Relaxed structures: Al3In

One point defect at a time was put into Al3In: In-on-Al antisite (site 1 of 2); In vacancy. The perfect cell has 36 atoms. Its lattice was held, and the atoms relaxed.

A neutral In-on-Al antisite (site 1 of 2) in Al3In (I4/mmm), 36-atom cell, relaxed in PBE (VASP):
{"group": "I-4m2", "cell": {"a": 12.476, "c": 8.943}, "sites": [["Al", "2a", 0, 0, 0], ["Al", "2d", 0, 0.5, 0.75], ["Al", "8g", 0.166, 0.166, 0], ["Al", "8g", 0.173, 0.173, 0.5], ["Al", "8h", 0.1667, 0.3333, 0.25], ["Al", "8i", 0, 0.1688, 0.7723], ["Al", "8i", 0, 0.3324, 0.5015], ["Al", "8i", 0, 0.3359, 0.0022], ["In", "2b", 0, 0, 0.5], ["In", "2c", 0, 0.5, 0.25], ["In", "8h", 0.1658, 0.3342, 0.75], ["In", "8i", 0, 0.1693, 0.2482]]}

A neutral In vacancy in Al3In (I4/mmm), 36-atom cell, relaxed in PBE (VASP):
{"group": "I4/mmm", "cell": {"a": 12.476, "c": 8.943}, "sites": [["Al", "2a", 0, 0, 0], ["Al", "4d", 0, 0.5, 0.25], ["Al", "8h", 0.1524, 0.1524, 0.5], ["Al", "8i", 0, 0.331, 0], ["Al", "16k", 0.1657, 0.3343, 0.25], ["Al", "16n", 0, 0.162, 0.2556], ["In", "8h", 0.1714, 0.1714, 0], ["In", "8j", 0, 0.3347, 0.5]]}
